Relaxed structures: Li2NbSbO6

One point defect at a time was put into Li2NbSbO6: Nb vacancy; Li-on-Nb antisite; Li interstitial. The perfect cell has 40 atoms. Its lattice was held, and the atoms relaxed.

A neutral Nb vacancy in Li2NbSbO6 (R3), 40-atom cell, spin-polarized, relaxed in PBE (VASP):
{"group": "R3", "cell": {"a": 10.37, "c": 13.813}, "sites": [["Li", "3a", 0, 0, 0.2215], ["Li", "3a", 0, 0, 0.689], ["Li", "9b", 0.0025, 0.5032, 0.7252], ["Li", "9b", 0.0102, 0.5033, 0.2207], ["Nb", "9b", 0.0001, 0.4954, 0.5065], ["O", "9b", 0.0022, 0.3155, 0.2608], ["O", "9b", 0.0174, 0.1777, 0.4366], ["O", "9b", 0.0191, 0.6692, 0.4327], ["O", "9b", 0.0251, 0.8506, 0.9301], ["O", "9b", 0.1432, 0.4685, 0.4336], ["O", "9b", 0.1587, 0.6777, 0.9321], ["O", "9b", 0.162, 0.0194, 0.096], ["O", "9b", 0.1683, 0.6701, 0.2842], ["Sb", "3a", 0, 0, 0.0044], ["Sb", "9b", 0.0122, 0.5067, 0.0096]]}

A neutral Li-on-Nb antisite in Li2NbSbO6 (R3), 40-atom cell, spin-polarized, relaxed in PBE (VASP):
{"group": "R3", "cell": {"a": 10.37, "c": 13.813}, "sites": [["Li", "3a", 0, 0, 0.2312], ["Li", "3a", 0, 0, 0.5077], ["Li", "3a", 0, 0, 0.6939], ["Li", "9b", 0.002, 0.5078, 0.2289], ["Li", "9b", 0.0045, 0.5082, 0.7243], ["Nb", "9b", 0.003, 0.498, 0.5055], ["O", "9b", 0.004, 0.3208, 0.2573], ["O", "9b", 0.0125, 0.1744, 0.4255], ["O", "9b", 0.0239, 0.6734, 0.4383], ["O", "9b", 0.027, 0.8516, 0.9351], ["O", "9b", 0.1483, 0.4783, 0.4313], ["O", "9b", 0.159, 0.6803, 0.9378], ["O", "9b", 0.1629, 0.0207, 0.0988], ["O", "9b", 0.1646, 0.1534, 0.6052], ["Sb", "3a", 0, 0, 0.0082], ["Sb", "9b", 0.0014, 0.5022, 0.0068]]}

A neutral Li interstitial in Li2NbSbO6 (R3), 40-atom cell, relaxed in PBE (VASP):
{"group": "R3", "cell": {"a": 10.37, "c": 13.813}, "sites": [["Li", "3a", 0, 0, 0.2447], ["Li", "3a", 0, 0, 0.6857], ["Li", "3a", 0, 0, 0.8362], ["Li", "9b", 0.1655, 0.832, 0.5645], ["Li", "9b", 0.1667, 0.8308, 0.0568], ["Nb", "3a", 0, 0, 0.4985], ["Nb", "9b", 0.1666, 0.3334, 0.8437], ["O", "9b", 0.0184, 0.3461, 0.9331], ["O", "9b", 0.0201, 0.8552, 0.9323], ["O", "9b", 0.0208, 0.6675, 0.433], ["O", "9b", 0.0217, 0.1718, 0.4291], ["O", "9b", 0.1485, 0.6745, 0.9346], ["O", "9b", 0.1578, 0.1445, 0.5956], ["O", "9b", 0.1591, 0.4902, 0.4331], ["O", "9b", 0.1649, 0.0132, 0.1033], ["Sb", "3a", 0, 0, 0.0203], ["Sb", "9b", 0.1695, 0.8295, 0.3413]]}
